Relaxed structures: AlGe2TaO6

In AlGe2TaO6, every Al atom was replaced by Ti, Y or In. Each began in the structure of AlGe2TaO6, and the atoms and the lattice relaxed within its symmetry.

YGe2TaO6 (P4/mmm), unstable to distortion according to a learned potential, relaxed in PBEsol (VASP):
{"group": "P4/mmm", "cell": {"a": 4.113, "c": 8.239}, "sites": [["Ge", "2g", 0, 0, 0.2926], ["O", "2e", 0, 0.5, 0.5], ["O", "2f", 0, 0.5, 0], ["O", "2h", 0.5, 0.5, 0.2354], ["Ta", "1c", 0.5, 0.5, 0], ["Y", "1d", 0.5, 0.5, 0.5]]}

InGe2TaO6 (P4/mmm), unstable to distortion according to a learned potential, relaxed in PBEsol (VASP):
{"group": "P4/mmm", "cell": {"a": 4.018, "c": 8.138}, "sites": [["Ge", "2g", 0, 0, 0.2949], ["In", "1d", 0.5, 0.5, 0.5], ["O", "2e", 0, 0.5, 0.5], ["O", "2f", 0, 0.5, 0], ["O", "2h", 0.5, 0.5, 0.2401], ["Ta", "1c", 0.5, 0.5, 0]]}

TiGe2TaO6 (P4/mmm), held on the lattice of AlGe2TaO6, relaxed in PBEsol (VASP):
{"group": "P4/mmm", "cell": {"a": 3.861, "c": 7.661}, "sites": [["Ge", "2g", 0, 0, 0.2987], ["O", "2e", 0, 0.5, 0.5], ["O", "2f", 0, 0.5, 0], ["O", "2h", 0.5, 0.5, 0.2551], ["Ta", "1c", 0.5, 0.5, 0], ["Ti", "1d", 0.5, 0.5, 0.5]]}
